Relaxed structures: Cd4HgSeTe4

Films of Cd4HgSeTe4 were cut with (010) or (100) faces. Each has the bulk's composition, and bare surfaces. Indices refer to the conventional cell of the ordered crystal (Imm2). The in-plane lattice was held at the bulk's, and all atoms relaxed.

The (010) surface of Cd4HgSeTe4 (Imm2), 11.4 Å film, relaxed in HSE06:
10
Lattice="6.46 0 0 0 4.5927 0 0 0 22.123" pbc="T T F"
Te 1.691 2.296 6.318
Cd 0.325 0 7.013
Te 4.705 0 8.845
Cd 3.014 2.296 8.816
Hg 0.005 0 11.061
Se 1.52 2.296 11.061
Te 4.705 0 13.278
Cd 3.014 2.296 13.307
Cd 0.325 0 15.11
Te 1.691 2.296 15.805

The (010) surface of Cd4HgSeTe4 (Imm2), 11.4 Å film, relaxed in PBEsol:
10
Lattice="6.3871 -0.0003 0 -0.0002 4.5501 0 0 0 22.123" pbc="T T F"
Te 1.678 2.275 6.353
Cd 0.337 0 7.093
Cd 2.97 2.275 8.834
Te 4.635 0 8.872
Hg 0.014 0 11.061
Se 1.504 2.275 11.061
Te 4.635 0 13.251
Cd 2.97 2.275 13.289
Cd 0.337 0 15.03
Te 1.678 2.275 15.77

The (010) surface of Cd4HgSeTe4 (Imm2), 11.4 Å film, relaxed in r2SCAN:
10
Lattice="6.4522 0 0 0 4.5936 0 0 0 22.123" pbc="T T F"
Te 1.69 2.297 6.314
Cd 0.34 0 7.046
Te 4.689 0 8.846
Cd 3.001 2.297 8.814
Hg 0.007 0 11.061
Se 1.522 2.297 11.061
Te 4.689 0 13.277
Cd 3.001 2.297 13.309
Cd 0.34 0 15.077
Te 1.69 2.297 15.809

The (100) surface of Cd4HgSeTe4 (Imm2), 9.1 Å film, relaxed in HSE06:
40
Lattice="6.46 0 0 0 22.9596 0 0 0 19.8265" pbc="T T F"
Te 1.69 2.24 6.188
Te 1.623 6.962 6.205
Te 1.623 15.998 6.205
Te 1.69 20.72 6.188
Se 1.706 11.48 6.447
Cd 2.877 4.615 7.019
Cd 2.877 18.345 7.019
Hg 3.053 0 7.128
Cd 2.895 9.257 7.119
Cd 2.895 13.702 7.119
Cd 0.077 2.156 8.48
Hg 0.151 11.48 8.548
Cd 0.077 20.803 8.48
Cd 0.143 6.881 8.585
Cd 0.143 16.078 8.585
Te 4.987 4.547 8.836
Te 4.987 18.412 8.836
Se 4.998 0 8.872
Te 4.98 9.205 8.949
Te 4.98 13.754 8.949
Te 1.749 2.274 10.877
Te 1.749 20.685 10.877
Te 1.756 6.932 10.99
Se 1.768 11.48 10.954
Te 1.756 16.027 10.99
Cd 3.373 4.598 11.24
Cd 3.373 18.361 11.24
Hg 3.381 0 11.278
Cd 3.307 9.324 11.346
Cd 3.307 13.636 11.346
Cd 6.125 2.222 12.707
Hg 6.283 11.48 12.698
Cd 6.125 20.737 12.707
Cd 6.107 6.865 12.806
Cd 6.107 16.095 12.806
Se 4.936 0 13.379
Te 4.853 4.518 13.621
Te 4.92 9.24 13.638
Te 4.92 13.72 13.638
Te 4.853 18.442 13.621

The (100) surface of Cd4HgSeTe4 (Imm2), 9.1 Å film, relaxed in PBEsol:
40
Lattice="6.3871 0 0 0 22.7045 0 0 0 19.8265" pbc="T T F"
Te 1.661 2.224 6.2
Te 1.597 6.896 6.226
Te 1.597 15.809 6.226
Te 1.661 20.48 6.2
Se 1.678 11.352 6.457
Cd 2.821 4.574 7.083
Cd 2.821 18.131 7.083
Hg 3 0 7.171
Cd 2.849 9.161 7.187
Cd 2.849 13.543 7.187
Cd 0.092 2.14 8.491
Cd 0.092 20.565 8.491
Cd 0.15 6.801 8.595
Hg 0.19 11.352 8.597
Cd 0.15 15.904 8.595
Se 4.955 0 8.888
Te 4.935 4.494 8.857
Te 4.935 18.21 8.857
Te 4.934 9.099 8.98
Te 4.934 13.605 8.98
Te 1.741 2.253 10.846
Te 1.741 20.451 10.846
Se 1.762 11.352 10.939
Te 1.742 6.858 10.969
Te 1.742 15.847 10.969
Hg 3.383 0 11.229
Cd 3.344 4.551 11.231
Cd 3.344 18.153 11.231
Cd 3.286 9.213 11.335
Cd 3.286 13.492 11.335
Cd 6.043 2.191 12.638
Cd 6.043 20.513 12.638
Cd 6.014 6.779 12.743
Hg 6.194 11.352 12.655
Cd 6.014 15.926 12.743
Se 4.872 0 13.369
Te 4.79 4.456 13.6
Te 4.855 9.128 13.625
Te 4.855 13.577 13.625
Te 4.79 18.248 13.6

The (100) surface of Cd4HgSeTe4 (Imm2), 9.1 Å film, relaxed in r2SCAN:
40
Lattice="6.4522 0 0 0 22.945 0 0 0 19.8265" pbc="T T F"
Te 1.69 2.241 6.173
Te 1.618 6.964 6.201
Te 1.618 15.981 6.201
Te 1.69 20.704 6.173
Se 1.719 11.473 6.43
Cd 2.853 4.616 7.049
Cd 2.853 18.329 7.049
Hg 3.042 0 7.157
Cd 2.877 9.251 7.159
Cd 2.877 13.694 7.159
Cd 0.082 2.147 8.463
Hg 0.145 11.473 8.52
Cd 0.082 20.798 8.463
Cd 0.154 6.874 8.587
Cd 0.154 16.071 8.587
Te 4.988 4.54 8.837
Te 4.988 18.405 8.837
Se 5.004 0 8.892
Te 4.979 9.194 8.969
Te 4.979 13.751 8.969
Te 1.752 2.278 10.857
Se 1.777 11.473 10.934
Te 1.752 20.667 10.857
Te 1.762 6.932 10.989
Te 1.762 16.013 10.989
Cd 3.38 4.598 11.239
Cd 3.38 18.347 11.239
Hg 3.371 0 11.306
Cd 3.308 9.326 11.363
Cd 3.308 13.619 11.363
Cd 6.103 2.222 12.666
Hg 6.269 11.473 12.669
Cd 6.103 20.723 12.666
Cd 6.079 6.857 12.777
Cd 6.079 16.088 12.777
Se 4.945 0 13.396
Te 4.844 4.509 13.625
Te 4.844 18.436 13.625
Te 4.916 9.231 13.653
Te 4.916 13.714 13.653
